Orthorhombic Ti3Fe5RuSi3 from first principles

This crystal was built from TiFe2Si (Fm-3m) by replacing 16.7% of the Fe by Ru in an ordered pattern.

How was it computed?
The geometry is from r2SCAN (our DFT code, 500 eV cutoff) under symmetry constraints. Single-point runs followed with the hybrid HSE06 (VASP). Values from PBEsol (our DFT code) follow a separate relaxation.

Computing times, on virtual CPUs of a shared AMD EPYC server
Method | k-points | One run
r2SCAN (our DFT code) | 7×7×7 | 1.9 min on 1 CPU
PBEsol (our DFT code) | 7×7×7 | 89 s on 1 CPU
r2SCAN+rVV10 (our DFT code) | 7×7×7 | 80 s on 1 CPU
HSE06 (VASP) | 4×4×4 | not given
HISS+SOC (our DFT code) | 4×4×4 | 3.4 min on 16 CPUs
RPA@r2SCAN (VASP) | n/a | not given
One run is the wall time to compute the 12-atom cell from scratch, at fixed geometry with those k-points, plus any analysis of its bands, orbitals and charges, which differs between methods. Semilocal runs correct the energies, forces and stresses of HISS+SOC (our DFT code) for a coarse k-mesh, and a single run's time leaves them out. The RPA's time for a cell covers about twenty starts of its program, on the primitive cell and several k-meshes, which count as one run.

The properties listed below are for a state with no moment on Fe.

Where are the atoms?
The crystal is orthorhombic (Imm2). Its primitive cell in POSCAR format:
Ti3Fe5RuSi3
1.0
0 -2.8525 2.8525
-5.7117 0 0
2.8558 -5.705 -2.8525
Si Ti Ru Fe
3 3 1 5
Direct
0.3357 0.1615 0.3286
0.6667 0.8393 0.6667
0.9976 0.4997 0.0048
0.9969 0.0075 0.0063
0.3365 0.6679 0.327
0.6667 0.324 0.6667
0.1667 0.5832 0.6667
0.4999 0.2501 0.0002
0.8334 0.9166 0.3332
0.4989 0.7518 0.0021
0.8344 0.4164 0.3312
0.1667 0.0819 0.6667

What does the calculation predict?
Property | r2SCAN | HSE06 | PBEsol
Band gap (eV) | 0.69 | 1.73 | 0.28
Formation energy (eV/atom) | −0.582 | n/a | −0.797
Volume per atom (Å³) | 11.62 | n/a | 11.50
Bulk modulus (GPa) | 252 | n/a | 252
Harmonic-mean hole mass (m_e) | 0.43 | n/a | n/a

In r2SCAN the gap is indirect; the valence edge is mainly Fe d and Ti d; the conduction edge is mainly Fe d.

What is known of its stability?
At 0 K, PBEsol finds no imaginary vibration at the zone centre. Its r2SCAN energy of mixing from TiFe2Si and TiRu2Si in the Fm-3m structure is +22 meV/atom. The RPA's numerical error is about 5 meV per atom in a crystal with a clear gap and 15 in one without, or at times three times that, so it doesn't resolve smaller differences. Its formation energies count from magnetic elements whose own energies can be 0.1 to 0.2 eV per atom off. In RPA@r2SCAN (VASP), at the r2SCAN geometry, this crystal's formation energy from the elements is −0.618 eV/atom, and its energy of mixing from TiFe2Si and TiRu2Si in the Fm-3m structure is 22.5 meV/atom.